Relaxed structures: CdSO4

In CdSO4, one Cd atom in 4 was replaced by Li, Ga or In. All runs used one cell of 24 atoms, in which the atoms and the lattice relaxed.

CdSO4 (Pmn21), relaxed in PBE (VASP):
{"group": "Pmn2_1", "cell": {"a": 6.589, "b": 4.857, "c": 4.887}, "sites": [["Cd", "2a", 0, 0.1275, 0.2672], ["O", "2a", 0, 0.3743, 0.665], ["O", "2a", 0, 0.7048, 0.0311], ["O", "4b", 0.1805, 0.8128, 0.6015], ["S", "2a", 0, 0.6718, 0.7292]]}

Li substituting for Cd in CdSO4 (Pmn21), 1 in 4, spin-polarized, relaxed in PBE (VASP):
24
Lattice="0 4.8283 4.9047 0 -4.7569 4.8326 6.5559 -4.7926 -0.036" pbc="T T T"
S 3.278 -3.132 1.04
Cd 0.007 0.635 1.31
O 3.278 -3.131 2.521
O 1.11 -0.884 2.923
O 5.27 -5.642 2.993
O 6.454 -7.779 3.212
O 0.101 1.806 3.284
S 6.464 -6.327 3.542
S 0.092 3.259 3.614
Cd 3.278 -0.771 3.668
Li 3.278 -5.196 3.781
O 0.009 -1.41 5.057
O 6.547 -1.41 5.057
O 3.278 -6.516 5.341
O 2.087 -3.875 5.263
O 4.469 -3.875 5.263
O 2.093 0.938 5.403
O 4.463 0.938 5.403
O 3.278 -1.788 5.687
S 3.278 -3.257 5.933
Cd 6.549 -4.122 6.143
O 3.278 -3.506 7.386
O 5.446 -5.641 7.756
O 1.286 -0.814 7.898

Ga substituting for Cd in CdSO4 (Pmn21), 1 in 4, spin-polarized, relaxed in PBE (VASP):
24
Lattice="0 4.8766 4.8974 0 -4.7968 4.8176 6.6053 -4.8367 -0.0399" pbc="T T T"
O 3.303 -1.784 0.808
S 3.303 -3.247 1.082
Cd 6.601 -4.196 1.254
O 3.303 -3.42 2.573
O 5.385 -5.677 2.916
O 1.167 -0.879 2.909
O 6.557 -7.832 3.17
O 0.049 1.841 3.25
S 6.578 -6.39 3.503
S 0.028 3.283 3.583
Cd 3.303 -0.629 3.675
Ga 3.303 -5.284 3.776
O 0.008 -1.413 5.022
O 6.597 -1.413 5.022
O 2.118 -3.917 5.261
O 4.487 -3.917 5.261
O 2.115 0.959 5.357
O 4.491 0.959 5.357
O 3.303 -1.786 5.607
S 3.303 -3.227 5.91
Cd 0.004 0.681 6.152
O 3.303 -3.418 7.371
O 5.439 -5.676 7.727
O 1.221 -0.8 7.813

In substituting for Cd in CdSO4 (Pmn21), 1 in 4, spin-polarized, relaxed in PBE (VASP):
24
Lattice="0 4.854 4.8866 0 -4.903 4.9355 6.6896 -4.8785 0.0244" pbc="T T T"
O 3.345 -1.837 0.896
S 3.345 -3.295 1.177
Cd 0.007 0.62 1.294
O 3.345 -3.475 2.658
O 5.586 -5.774 2.917
O 1.274 -0.946 2.968
O 0.025 -3.052 3.259
O 6.665 -3.052 3.259
S 0.054 -1.601 3.556
S 6.635 -1.601 3.556
In 3.345 -5.57 3.776
Cd 3.345 -0.645 3.813
O 0.003 -1.433 5.032
O 6.686 -1.433 5.032
O 2.152 0.888 5.434
O 4.537 0.888 5.434
O 2.151 -4.006 5.45
O 4.539 -4.006 5.45
O 3.345 -1.876 5.76
S 3.345 -3.323 6.076
Cd 6.682 -4.283 6.229
O 3.345 -3.489 7.551
O 1.103 -0.92 7.804
O 5.416 -5.849 7.903
